Relaxed structures: Mn2SeTe

In Mn2SeTe, every Mn atom was replaced by Cr, Cu or Cd. Each began in the structure of Mn2SeTe, and the atoms and the lattice relaxed within its symmetry.

Mn2SeTe (P-6m2), spin-polarized, relaxed in PBE (VASP):
{"group": "P-6m2", "cell": {"a": 3.929, "c": 6.366}, "sites": [["Mn", "2h", "1/3", "2/3", 0.232], ["Se", "1a", 0, 0, 0], ["Te", "1f", "2/3", "1/3", 0.5]]}

Cr2SeTe (P3m1), spin-polarized, not the ground state, relaxed in PBE (VASP):
{"group": "P3m1", "cell": {"a": 3.896, "c": 6.062}, "sites": [["Cr", "1c", "2/3", "1/3", 0.2703], ["Cr", "1c", "2/3", "1/3", 0.7297], ["Se", "1b", "1/3", "2/3", 0.5004], ["Te", "1a", 0, 0, 0.9996]]}

Cu2SeTe (P-6m2), unstable to distortion according to a learned potential, relaxed in PBE (VASP):
{"group": "P-6m2", "cell": {"a": 4.052, "c": 5.37}, "sites": [["Cu", "2h", "1/3", "2/3", 0.2407], ["Se", "1a", 0, 0, 0], ["Te", "1f", "2/3", "1/3", 0.5]]}

Cd2SeTe (P-6m2), relaxed in PBE (VASP):
{"group": "P-6m2", "cell": {"a": 4.204, "c": 6.955}, "sites": [["Cd", "2h", "1/3", "2/3", 0.2633], ["Se", "1b", 0, 0, 0.5], ["Te", "1e", "2/3", "1/3", 0]]}

Cr2SeTe (P3m1), held on the lattice of Mn2SeTe, spin-polarized, relaxed in PBE (VASP):
{"group": "P3m1", "cell": {"a": 3.929, "c": 6.367}, "sites": [["Cr", "1c", "2/3", "1/3", 0.27], ["Cr", "1c", "2/3", "1/3", 0.73], ["Se", "1b", "1/3", "2/3", 0.5002], ["Te", "1a", 0, 0, 0.9997]]}
